Relaxed structures: CuGaO2

In CuGaO2, every Ga atom was replaced by Al, Sc or In. Each began in the structure of CuGaO2, and the atoms and the lattice relaxed within its symmetry.

CuAlO2 (P63/mmc), relaxed in PBE (VASP):
{"group": "P6_3/mmc", "cell": {"a": 2.882, "c": 11.413}, "sites": [["Al", "2a", 0, 0, 0], ["Cu", "2c", "1/3", "2/3", 0.25], ["O", "4f", "1/3", "2/3", 0.0849]]}

CuScO2 (P63/mmc), relaxed in PBE (VASP):
{"group": "P6_3/mmc", "cell": {"a": 3.249, "c": 11.463}, "sites": [["Cu", "2c", "1/3", "2/3", 0.25], ["O", "4f", "1/3", "2/3", 0.0891], ["Sc", "2a", 0, 0, 0]]}

CuScO2 (P63/mmc), held on the lattice of CuGaO2, relaxed in PBE (VASP):
{"group": "P6_3/mmc", "cell": {"a": 3.022, "c": 11.568}, "sites": [["Cu", "2c", "1/3", "2/3", 0.25], ["O", "4f", "1/3", "2/3", 0.0934], ["Sc", "2a", 0, 0, 0]]}
